Orthorhombic MgZnHf2O6 from first principles

MgZnHf2O6 was modelled from MgZnGe2O6 (Pmc21; itself made from MgSiO3 by substitution) by replacing Ge by Hf.

Method
VASP relaxed the cell in PBE, with PBE PAW potentials (O, Mg, Zn, Hf_pv), a 520 eV cutoff, Gaussian smearing of 0.02 eV. That geometry also served for the hybrid HSE06@PBE (GPAW) and r2SCAN (VASP). A copy was also relaxed with the machine-learned potential SevenNet-l3i5+D3(BJ).

Computing times, on virtual CPUs of a shared server
Method | k-points | One run
PBE (VASP) | 3×4×4 | not given
r2SCAN (VASP) | 3×4×4 | not given
HSE06@PBE (GPAW) | 2×2×2 | 5.2 min on 4 CPUs
SevenNet-l3i5+D3(BJ) | n/a | 1.7 s on 1 CPU
One run is the wall time to compute the 20-atom cell from scratch, at fixed geometry with those k-points, plus any analysis of its bands, orbitals and charges, which differs between methods.

Structure
The crystal is orthorhombic, Pmc21 (No. 26), with a = 7.876 Å, b = 5.346 Å, c = 5.442 Å. Its sites are O 4c (0.330, 0.055, 0.697), 4c (0.189, 0.400, 0.341), 2a (0, 0.143, 0.905), 2b (1/2, 0.399, 0.065); Mg 2b (1/2, 0.223, 0.449); Zn 2a (0, 0.223, 0.517); Hf 4c (0.255, 0.739, 0.494). Hf has 6 O at 2.05 to 2.16 Å; Mg has 8 O at 2.10 to 2.69 Å; Zn has 4 O at 2.00 to 2.16 Å.

Properties
Property | Method and value
Band gap (eV) | PBE gives 3.54, HSE06@PBE gives 5.15, r2SCAN gives 4.18
Formation energy (eV/atom) | PBE gives −2.883, SevenNet-l3i5+D3(BJ) gives −2.937
Volume per atom (Å³) | PBE gives 11.46, SevenNet-l3i5+D3(BJ) gives 11.23
Harmonic-mean electron mass (m_e) | PBE gives 0.428
Harmonic-mean hole mass (m_e) | PBE gives 1.10

In PBE the gap is direct; the valence edge is mainly O p; the conduction edge is mainly Zn s and O s.

Stability
At 0 K, SevenNet-l3i5+D3(BJ) finds it unstable, with imaginary vibration at the zone centre (down to 44i cm⁻¹).